Relaxed structures: AlAs

In AlAs, every As atom was replaced by N, P or Sb. Each began in the structure of AlAs, and the atoms and the lattice relaxed within its symmetry.

AlAs (P63mc), relaxed in LDA (Quantum ESPRESSO):
{"group": "P6_3mc", "cell": {"a": 3.975, "c": 6.538}, "sites": [["Al", "2b", "1/3", "2/3", 0.0008], ["As", "2b", "1/3", "2/3", 0.3752]]}

AlP (P63mc), relaxed in LDA (Quantum ESPRESSO):
{"group": "P6_3mc", "cell": {"a": 3.833, "c": 6.298}, "sites": [["Al", "2b", "1/3", "2/3", 0.0007], ["P", "2b", "1/3", "2/3", 0.3753]]}

AlSb (P63mc), relaxed in LDA (Quantum ESPRESSO):
{"group": "P6_3mc", "cell": {"a": 4.303, "c": 7.09}, "sites": [["Al", "2b", "1/3", "2/3", 0.0011], ["Sb", "2b", "1/3", "2/3", 0.3749]]}

AlP (P63mc), held on the lattice of AlAs, relaxed in LDA (Quantum ESPRESSO):
{"group": "P6_3mc", "cell": {"a": 3.975, "c": 6.538}, "sites": [["Al", "2b", "1/3", "2/3", 0.0005], ["P", "2b", "1/3", "2/3", 0.3755]]}
